Relaxed structures: Sc2GaAlN4

In Sc2GaAlN4, every Ga atom was replaced by B, Y or In. Each began in the structure of Sc2GaAlN4, and the atoms and the lattice relaxed within its symmetry.

Sc2GaAlN4 (P3m1), relaxed in HSE06 (our DFT code):
{"group": "P3m1", "cell": {"a": 3.323, "c": 10.507}, "sites": [["Al", "1a", 0, 0, 0.4947], ["Ga", "1b", "1/3", "2/3", 0.2616], ["N", "1a", 0, 0, 0.2071], ["N", "1a", 0, 0, 0.673], ["N", "1b", "1/3", "2/3", 0.4486], ["N", "1b", "1/3", "2/3", 0.9366], ["Sc", "1a", 0, 0, 0.0035], ["Sc", "1b", "1/3", "2/3", 0.735]]}

Sc2GaAlN4 (P3m1), relaxed in r2SCAN (our DFT code):
{"group": "P3m1", "cell": {"a": 3.323, "c": 10.543}, "sites": [["Al", "1a", 0, 0, 0.4945], ["Ga", "1b", "1/3", "2/3", 0.2618], ["N", "1a", 0, 0, 0.2074], ["N", "1a", 0, 0, 0.6722], ["N", "1b", "1/3", "2/3", 0.4484], ["N", "1b", "1/3", "2/3", 0.9364], ["Sc", "1a", 0, 0, 0.0041], ["Sc", "1b", "1/3", "2/3", 0.7352]]}

Sc2GaAlN4 (P3m1), relaxed in LDA+SOC (our DFT code):
{"group": "P3m1", "cell": {"a": 3.289, "c": 10.385}, "sites": [["Al", "1a", 0, 0, 0.4942], ["Ga", "1b", "1/3", "2/3", 0.2606], ["N", "1a", 0, 0, 0.2071], ["N", "1a", 0, 0, 0.6737], ["N", "1b", "1/3", "2/3", 0.4485], ["N", "1b", "1/3", "2/3", 0.9368], ["Sc", "1a", 0, 0, 0.0035], ["Sc", "1b", "1/3", "2/3", 0.7357]]}

Sc2BAlN4 (P3m1), unstable to distortion according to a learned potential, relaxed in HSE06 (our DFT code):
{"group": "P3m1", "cell": {"a": 3.205, "c": 10.122}, "sites": [["Al", "1a", 0, 0, 0.4708], ["B", "1b", "1/3", "2/3", 0.2792], ["N", "1a", 0, 0, 0.2325], ["N", "1a", 0, 0, 0.6563], ["N", "1b", "1/3", "2/3", 0.4244], ["N", "1b", "1/3", "2/3", 0.9418], ["Sc", "1a", 0, 0, 0.0217], ["Sc", "1b", "1/3", "2/3", 0.7333]]}

Sc2BAlN4 (P3m1), unstable to distortion according to a learned potential, relaxed in LDA+SOC (our DFT code):
{"group": "P3m1", "cell": {"a": 3.158, "c": 10.095}, "sites": [["Al", "1a", 0, 0, 0.4719], ["B", "1b", "1/3", "2/3", 0.2772], ["N", "1a", 0, 0, 0.2315], ["N", "1a", 0, 0, 0.6567], ["N", "1b", "1/3", "2/3", 0.4233], ["N", "1b", "1/3", "2/3", 0.9415], ["Sc", "1a", 0, 0, 0.0225], ["Sc", "1b", "1/3", "2/3", 0.7354]]}

Sc2YAlN4 (P3m1), relaxed in PBEsol (VASP):
{"group": "P3m1", "cell": {"a": 3.638, "c": 9.528}, "sites": [["Al", "1a", 0, 0, 0.5085], ["N", "1a", 0, 0, 0.188], ["N", "1a", 0, 0, 0.7079], ["N", "1b", "1/3", "2/3", 0.4811], ["N", "1b", "1/3", "2/3", 0.9477], ["Sc", "1a", 0, 0, 0.9673], ["Sc", "1b", "1/3", "2/3", 0.7263], ["Y", "1b", "1/3", "2/3", 0.2334]]}

Sc2YAlN4 (P3m1), relaxed in LDA+SOC (our DFT code):
{"group": "P3m1", "cell": {"a": 3.608, "c": 9.427}, "sites": [["Al", "1a", 0, 0, 0.5089], ["N", "1a", 0, 0, 0.1872], ["N", "1a", 0, 0, 0.7088], ["N", "1b", "1/3", "2/3", 0.4818], ["N", "1b", "1/3", "2/3", 0.9479], ["Sc", "1a", 0, 0, 0.9664], ["Sc", "1b", "1/3", "2/3", 0.7264], ["Y", "1b", "1/3", "2/3", 0.2328]]}

Sc2InAlN4 (P3m1), relaxed in HSE06 (our DFT code):
{"group": "P3m1", "cell": {"a": 3.428, "c": 10.669}, "sites": [["Al", "1a", 0, 0, 0.5087], ["In", "1b", "1/3", "2/3", 0.2581], ["N", "1a", 0, 0, 0.1885], ["N", "1a", 0, 0, 0.683], ["N", "1b", "1/3", "2/3", 0.465], ["N", "1b", "1/3", "2/3", 0.9316], ["Sc", "1a", 0, 0, 0.9902], ["Sc", "1b", "1/3", "2/3", 0.7348]]}

Sc2InAlN4 (P3m1), relaxed in PBEsol (VASP):
{"group": "P3m1", "cell": {"a": 3.427, "c": 10.641}, "sites": [["Al", "1a", 0, 0, 0.5086], ["In", "1b", "1/3", "2/3", 0.2579], ["N", "1a", 0, 0, 0.1875], ["N", "1a", 0, 0, 0.6842], ["N", "1b", "1/3", "2/3", 0.466], ["N", "1b", "1/3", "2/3", 0.9316], ["Sc", "1a", 0, 0, 0.9892], ["Sc", "1b", "1/3", "2/3", 0.7351]]}

Sc2InAlN4 (P3m1), relaxed in LDA+SOC (our DFT code):
{"group": "P3m1", "cell": {"a": 3.401, "c": 10.49}, "sites": [["Al", "1a", 0, 0, 0.5088], ["In", "1b", "1/3", "2/3", 0.2572], ["N", "1a", 0, 0, 0.1876], ["N", "1a", 0, 0, 0.6853], ["N", "1b", "1/3", "2/3", 0.4666], ["N", "1b", "1/3", "2/3", 0.9318], ["Sc", "1a", 0, 0, 0.9882], ["Sc", "1b", "1/3", "2/3", 0.7346]]}

Sc2InAlN4 (P3m1), held on the lattice of Sc2GaAlN4, relaxed in HSE06 (our DFT code):
{"group": "P3m1", "cell": {"a": 3.323, "c": 10.507}, "sites": [["Al", "1a", 0, 0, 0.5077], ["In", "1b", "1/3", "2/3", 0.2601], ["N", "1a", 0, 0, 0.1878], ["N", "1a", 0, 0, 0.6815], ["N", "1b", "1/3", "2/3", 0.4647], ["N", "1b", "1/3", "2/3", 0.931], ["Sc", "1a", 0, 0, 0.9916], ["Sc", "1b", "1/3", "2/3", 0.7358]]}

Sc2InAlN4 (P3m1), held on the lattice of Sc2GaAlN4, relaxed in PBEsol (VASP):
{"group": "P3m1", "cell": {"a": 3.319, "c": 10.499}, "sites": [["Al", "1a", 0, 0, 0.5075], ["In", "1b", "1/3", "2/3", 0.2602], ["N", "1a", 0, 0, 0.1868], ["N", "1a", 0, 0, 0.6821], ["N", "1b", "1/3", "2/3", 0.4654], ["N", "1b", "1/3", "2/3", 0.9308], ["Sc", "1a", 0, 0, 0.991], ["Sc", "1b", "1/3", "2/3", 0.7362]]}

Sc2InAlN4 (P3m1), held on the lattice of Sc2GaAlN4, relaxed in r2SCAN (our DFT code):
{"group": "P3m1", "cell": {"a": 3.323, "c": 10.544}, "sites": [["Al", "1a", 0, 0, 0.5078], ["In", "1b", "1/3", "2/3", 0.2605], ["N", "1a", 0, 0, 0.1871], ["N", "1a", 0, 0, 0.681], ["N", "1b", "1/3", "2/3", 0.4652], ["N", "1b", "1/3", "2/3", 0.9307], ["Sc", "1a", 0, 0, 0.9916], ["Sc", "1b", "1/3", "2/3", 0.736]]}

Sc2InAlN4 (P3m1), held on the lattice of Sc2GaAlN4, relaxed in LDA+SOC (our DFT code):
{"group": "P3m1", "cell": {"a": 3.289, "c": 10.385}, "sites": [["Al", "1a", 0, 0, 0.5077], ["In", "1b", "1/3", "2/3", 0.26], ["N", "1a", 0, 0, 0.1867], ["N", "1a", 0, 0, 0.6827], ["N", "1b", "1/3", "2/3", 0.4657], ["N", "1b", "1/3", "2/3", 0.9308], ["Sc", "1a", 0, 0, 0.9905], ["Sc", "1b", "1/3", "2/3", 0.736]]}
